Hf3CoNi2Si3 (P3m1)

This crystal was derived from V3CoNi2Si3 (P3m1; itself made from NiSi2 by substitution) by replacing V by Nb, then replacing Nb by Hf.

The geometry is from r2SCAN (VASP, 450 eV cutoff) under symmetry constraints. Single-point runs followed with RPA@r2SCAN (VASP). Values from PBEsol (VASP) follow a separate relaxation.

Computing times, on virtual CPUs of a shared Intel Xeon server
Method | k-points | One run
r2SCAN (VASP) | 9×9×3 | not given
r2SCAN (GPAW) | 9×9×3 | 3.3 min on 8 CPUs
PBEsol (VASP) | 9×9×3 | not given
rSCAN (VASP) | 9×9×3 | not given
MS-B86bl (VASP) | 9×9×3 | not given
RPA@r2SCAN (VASP) | n/a | not given
One run is the wall time to compute the 9-atom cell from scratch, at fixed geometry with those k-points, plus any analysis of its bands, orbitals and charges, which differs between methods. The RPA's time for a cell covers about twenty starts of its program, on the primitive cell and several k-meshes, which count as one run.

The properties listed below are for a state with no moment on Co or Ni. The RPA's numerical error is about 5 meV per atom in a crystal with a clear gap and 15 in one without, or at times three times that, so it doesn't resolve smaller differences. Its formation energies count from magnetic elements whose own energies can be 0.1 to 0.2 eV per atom off. The density of states is a broadened average over interpolated bands, and can be 20% or more from the value at the Fermi level itself.

The crystal is trigonal (P3m1). Its primitive cell in extended XYZ format, in Å:
9
Lattice="-1.899 -3.2892 0 3.798 0 0 0 0 11.6491" pbc="T T T"
Si 0 0 3.386
Si 0 -2.193 6.425
Si 1.899 -1.096 4.907
Hf 0 0 8.361
Hf 0 -2.193 1.487
Hf 1.899 -1.096 10.591
Co 0 -2.193 4.046
Ni 0 0 0.224
Ni 1.899 -1.096 7.169

Method | Formation energy (eV/atom) | Volume per atom (Å³) | Density of states at E_F (states/eV per atom)
r2SCAN | −0.294 | 16.17 | 0.52
PBEsol | −0.356 | 15.97 | 0.60
RPA@r2SCAN | −0.201 | n/a | n/a

It has no band gap in r2SCAN. With 13×13×4 k-points in place of 9×9×3, r2SCAN gives a density of states at E_F of 0.57 states/eV per atom.

At 0 K, the machine-learned potential MACE-MPA-0 finds it unstable, with imaginary vibration in a supercell of 36 atoms (down to 51i cm⁻¹).